Crystal record: SrAgCoAs2 (P4/nmm)

The starting structure is that of SrPt2As2 (P4/nmm), with Pt replaced by equal parts of Co and Ag in one ordered arrangement.

How was it computed?
PBE: plane-wave DFT (GPAW), gave the structure
PET-OMat-S: machine-learned potential, relaxed for itself

Computing times, on virtual CPUs of a shared server
Method | k-points | One run
PBE (GPAW) | 8×8×3 | 1.8 min on 8 CPUs
PET-OMat-S | n/a | under 1 s on 1 CPU
One run is the wall time to compute the 10-atom cell from scratch, at fixed geometry with those k-points, plus any analysis of its bands, orbitals and charges, which differs between methods.

The density of states is a broadened average over interpolated bands, and can be 20% or more from the value at the Fermi level itself. The properties listed below are for a state with no moment on Co.

Where are the atoms?
The crystal is tetragonal (P4/nmm). Its primitive cell in POSCAR format:
SrAgCoAs2
1.0
4.3671 0 0
0 4.3671 0
0 0 10.2112
Co As Sr Ag
2 4 2 2
Direct
0 0.5 0.6004
0.5 0 0.3996
0 0.5 0.8307
0.5 0 0.1693
0.5 0.5 0.5
0 0 0.5
0 0.5 0.2626
0.5 0 0.7374
0.5 0.5 0
0 0 0

What does the calculation predict?
Property | PBE | PET-OMat-S
Formation energy (eV/atom) | −0.552 | −0.549
Volume per atom (Å³) | 19.47 | 19.39
Bulk modulus (GPa) | n/a | 79
Density of states at E_F (states/eV per atom) | 0.49 | n/a
Shear modulus (GPa) | n/a | 38
Highest phonon at Γ (cm⁻¹) | n/a | 250

It has no band gap in PBE, and the states at the Fermi level are mainly Co d.

What is known of its stability?
At 0 K, PBE in the program VASP finds no imaginary vibration at the zone centre.